Relaxed structures: BaHg2Si2Se7

In BaHg2Si2Se7, every Se atom was replaced by S or Te. Each began in the structure of BaHg2Si2Se7, and the atoms and the lattice relaxed within its symmetry.

BaHg2Si2S7 (Pc), held on the lattice of BaHg2Si2Se7, relaxed in PBEsol (VASP):
{"group": "Pc", "cell": {"a": 7.109, "b": 7.584, "c": 14.468, "beta": 117.02}, "sites": [["Ba", "2a", 0.502, 0.3406, 0.5313], ["Hg", "2a", 0.1773, 0.4767, 0.6732], ["Hg", "2a", 0.9974, 0.0304, 0.5475], ["S", "2a", 0.0973, 0.4519, 0.329], ["S", "2a", 0.3437, 0.0606, 0.3118], ["S", "2a", 0.3762, 0.0472, 0.0716], ["S", "2a", 0.55, 0.432, 0.2328], ["S", "2a", 0.8349, 0.0336, 0.3029], ["S", "2a", 0.8797, 0.2401, 0.0956], ["S", "2a", 0.9244, 0.3367, 0.5158], ["Si", "2a", 0.0353, 0.202, 0.2586], ["Si", "2a", 0.5136, 0.1536, 0.2219]]}
